Monoclinic Ga6AlSb2As5 from first principles

Ga6AlSb2As5 was built from Ga6AlP2As5 (Cm; itself made from GaAs by substitution) by replacing P by Sb.

PBE: plane-wave DFT (VASP), gave the structure
PBEsol0: hybrid DFT (VASP), at the PBE geometry
PET-OMAD-S: machine-learned potential, relaxed for itself
mBJ: DFT with a model potential (VASP), at the PBE geometry

Computing times, on virtual CPUs of a shared server
Method | k-points | One run
PBE (VASP) | 6×6×3 | 2.8 min on 6 CPUs
mBJ (VASP) | 6×6×3 | 3.1 min on 6 CPUs
PBEsol0 (VASP) | 3×3×2 | 11 min on 12 CPUs
PET-OMAD-S | n/a | under 1 s on 1 CPU
One run is the wall time to compute the 14-atom cell from scratch, at fixed geometry with those k-points, plus any analysis of its bands, orbitals and charges, which differs between methods.

The crystal is monoclinic (Cm). Its primitive cell in extended XYZ format, in Å:
14
Lattice="0 -4.1649 0 -9.0565 2.0825 -0.0018 3.8016 0 -9.4506" pbc="T T T"
Al -3.426 -2.082 -1.175
Sb 0 0 -6.468
Sb -2.404 -2.082 -3.64
Ga -0.012 0 -0.063
Ga 1.568 -2.082 -6.82
Ga -0.827 0 -3.956
Ga -2.08 0 -8.154
Ga -4.352 -2.082 -5.464
Ga -6.627 0 -2.715
As -8.003 -2.082 -2.343
As 2.406 -2.082 -9.165
As -4.814 0 -0.962
As -3.45 -2.082 -7.801
As -5.713 0 -5.077

Al has 3 As at 2.50 to 2.51 and 1 Sb at 2.67 Å.

Property | Method and value
Band gap (eV) | PBE gives 0.00, PBEsol0 gives 1.29, mBJ gives 0.76
Formation energy (eV/atom) | PBE gives −0.288, PET-OMAD-S gives −0.253
Volume per atom (Å³) | PBE gives 25.46, PET-OMAD-S gives 24.29
Bulk modulus (GPa) | PET-OMAD-S gives 58
Harmonic-mean electron mass (m_e) | mBJ gives 0.068
Harmonic-mean hole mass (m_e) | mBJ gives 0.16

It has no band gap in PBE.

At 0 K, PET-OMAD-S finds no imaginary vibration in a supercell of 56 atoms.